Crystal record: Cs4KRb3Cd8Sb4As4 (P1)

This crystal was derived from CsRbCd2Sb2 (P4mm) by replacing 50% of the Sb by As in an ordered pattern, then rearranging the As and Sb atoms into a pattern of space group P1, then replacing 25% of the Rb by K in an ordered pattern.

We optimised the atoms and lattice with plane-wave HSE06. For comparison we relaxed it with r2SCAN and the machine-learned potential MACE-MPA-0.

Computing times, on virtual CPUs of a shared AMD EPYC server
Method | k-points | One run
HSE06 | 3×3×3 | 2.8 min on 12 CPUs
r2SCAN | 4×4×4 | 3 min on 12 CPUs
MACE-MPA-0 | n/a | under 1 s on 1 CPU
One run is the wall time to compute the 24-atom cell from scratch, at fixed geometry with those k-points, plus any analysis of its bands, orbitals and charges, which differs between methods. Semilocal runs correct the energies, forces and stresses of HSE06 for a coarse k-mesh, and a single run's time leaves them out.

Spin-orbit coupling is left out of the properties listed below, though the crystal holds Sb.

Method | Band gap (eV) | Formation energy (eV/atom) | Volume per atom (Å³)
HSE06 | 0.52 | −0.472 | 33.61
r2SCAN | 0.21 | −0.522 | 33.36
MACE-MPA-0 | n/a | −0.403 | 34.93

The crystal is triclinic (P1). Its primitive cell in fractional coordinates:
a, b, c = 9.566, 9.565, 10.03 Å; α, β, γ = 118.48°, 90.05°, 90.01°
K 0.7454 0.9255 0.3416
Rb 0.2544 0.4072 0.3254
Rb 0.745 0.41 0.3315
Rb 0.2549 0.9169 0.3232
Cd 0.2513 0.3255 0.6516
Cd 0.743 0.8324 0.6532
Cd 0.7483 0.3216 0.6534
Cd 0.258 0.8256 0.651
Cd 0.0003 0.5694 0.6524
Cd 0.5045 0.0768 0.6523
Cd 0.9946 0.0828 0.653
Cd 0.4997 0.5754 0.6517
As 0.9986 0.2354 0.4722
As 0.5012 0.7357 0.4704
As 0.501 0.2353 0.4724
As 0.7489 0.165 0.8293
Sb 0.999 0.73 0.4586
Sb 0.2509 0.6742 0.848
Sb 0.7493 0.6731 0.8452
Sb 0.2507 0.1723 0.8449
Cs 0.9926 0.0131 0.0132
Cs 0.5079 0.5035 0.0193
Cs 0.5078 0.0147 0.0162
Cs 0.9926 0.4995 0.0116